Computed properties of In2TlAlSb4 (P-4m2)

This crystal was modelled from In2GaAlAs4 (P-4m2; itself made from AlAs by substitution) by replacing As by Sb, then replacing Ga by Tl.

Method
VASP relaxed the cell in PBE, with PBE PAW potentials (Al, In_d, Sb, Tl_d), a 520 eV cutoff, Gaussian smearing of 0.1 eV. A copy was also relaxed with the machine-learned potential MACE-MPA-0.

Computing times, on virtual CPUs of a shared server
Method | k-points | One run
PBE (VASP) | 8×8×3 | 4.7 min on 1 CPU
revTPSS (VASP) | 8×8×3 | 6.9 min on 2 CPUs
MACE-MPA-0 | n/a | under 1 s on 1 CPU
One run is the wall time to compute the 8-atom cell from scratch, at fixed geometry with those k-points, plus any analysis of its bands, orbitals and charges, which differs between methods.

Structure
The crystal is tetragonal (P-4m2). Its primitive cell in extended XYZ format, in Å:
8
Lattice="4.6363 0 0 0 4.6363 0 0 0 13.1716" pbc="T T T"
Al 0 0 0
Tl 0 0 6.586
Sb 0 2.318 1.465
Sb 2.318 0 4.831
Sb 0 2.318 8.341
Sb 2.318 0 11.707
In 2.318 2.318 3.159
In 2.318 2.318 10.013

Al has 4 Sb at 2.74 Å; Tl has 4 Sb at 2.91 Å; In has 4 Sb at 2.86 to 2.87 Å.

Properties
Method | Formation energy (eV/atom) | Volume per atom (Å³) | Bulk modulus (GPa)
PBE | −0.057 | 35.39 | n/a
MACE-MPA-0 | −0.062 | 34.90 | 42

It has no band gap in PBE.

Stability
At 0 K, MACE-MPA-0 finds no imaginary vibration in a supercell of 32 atoms.